Relaxed structures: SnO2

In SnO2, every Sn atom was replaced by Si, V, Zr or Nb. Each began in the structure of SnO2, and the atoms and the lattice relaxed within its symmetry.

SnO2 (Pa-3), relaxed in r2SCAN (VASP):
{"group": "Pa-3", "cell": {"a": 5.109}, "sites": [["O", "8c", 0.1603, 0.6603, 0.8397], ["Sn", "4a", 0, 0, 0]]}

SnO2 (Pa-3), relaxed in SOGGA11 (VASP):
{"group": "Pa-3", "cell": {"a": 5.125}, "sites": [["O", "8c", 0.1613, 0.6613, 0.8387], ["Sn", "4a", 0, 0, 0]]}

SiO2 (Pa-3), relaxed in r2SCAN (VASP):
{"group": "Pa-3", "cell": {"a": 4.445}, "sites": [["O", "8c", 0.1557, 0.6557, 0.8443], ["Si", "4a", 0, 0, 0]]}

SiO2 (Pa-3), relaxed in SOGGA11 (VASP):
{"group": "Pa-3", "cell": {"a": 4.424}, "sites": [["O", "8c", 0.1558, 0.6558, 0.8442], ["Si", "4a", 0, 0, 0]]}

VO2 (Pa-3), spin-polarized, relaxed in r2SCAN (VASP):
{"group": "Pa-3", "cell": {"a": 4.777}, "sites": [["O", "8c", 0.1548, 0.6548, 0.8452], ["V", "4a", 0, 0, 0]]}

VO2 (Pa-3), spin-polarized, relaxed in PBEsol (Quantum ESPRESSO):
{"group": "Pa-3", "cell": {"a": 4.743}, "sites": [["O", "8c", 0.1546, 0.6546, 0.8454], ["V", "4a", 0, 0, 0]]}

VO2 (Pa-3), spin-polarized, relaxed in SOGGA11 (VASP):
{"group": "Pa-3", "cell": {"a": 4.796}, "sites": [["O", "8c", 0.1561, 0.6561, 0.8439], ["V", "4a", 0, 0, 0]]}

ZrO2 (Fm-3m), unstable to distortion according to a learned potential, relaxed in SOGGA11 (VASP):
{"group": "Fm-3m", "cell": {"a": 5.071}, "sites": [["O", "8c", 0.25, 0.25, 0.25], ["Zr", "4a", 0, 0, 0]]}

NbO2 (Pa-3), unstable to distortion according to a learned potential, relaxed in r2SCAN (VASP):
{"group": "Pa-3", "cell": {"a": 5.053}, "sites": [["Nb", "4a", 0, 0, 0], ["O", "8c", 0.1566, 0.6566, 0.8434]]}

NbO2 (Pa-3), unstable to distortion according to a learned potential, relaxed in PBEsol (Quantum ESPRESSO):
{"group": "Pa-3", "cell": {"a": 5.031}, "sites": [["Nb", "4a", 0, 0, 0], ["O", "8c", 0.1556, 0.6556, 0.8444]]}

NbO2 (Pa-3), unstable to distortion according to a learned potential, relaxed in SOGGA11 (VASP):
{"group": "Pa-3", "cell": {"a": 5.027}, "sites": [["Nb", "4a", 0, 0, 0], ["O", "8c", 0.1564, 0.6564, 0.8436]]}

VO2 (Pa-3), held on the lattice of SnO2, spin-polarized, relaxed in r2SCAN (VASP):
{"group": "Pa-3", "cell": {"a": 5.109}, "sites": [["O", "8c", 0.1596, 0.6596, 0.8404], ["V", "4a", 0, 0, 0]]}

VO2 (Pa-3), held on the lattice of SnO2, spin-polarized, relaxed in PBEsol (Quantum ESPRESSO):
{"group": "Pa-3", "cell": {"a": 5.113}, "sites": [["O", "8c", 0.1605, 0.6605, 0.8395], ["V", "4a", 0, 0, 0]]}

VO2 (Pa-3), held on the lattice of SnO2, spin-polarized, relaxed in SOGGA11 (VASP):
{"group": "Pa-3", "cell": {"a": 5.125}, "sites": [["O", "8c", 0.1611, 0.6611, 0.8389], ["V", "4a", 0, 0, 0]]}
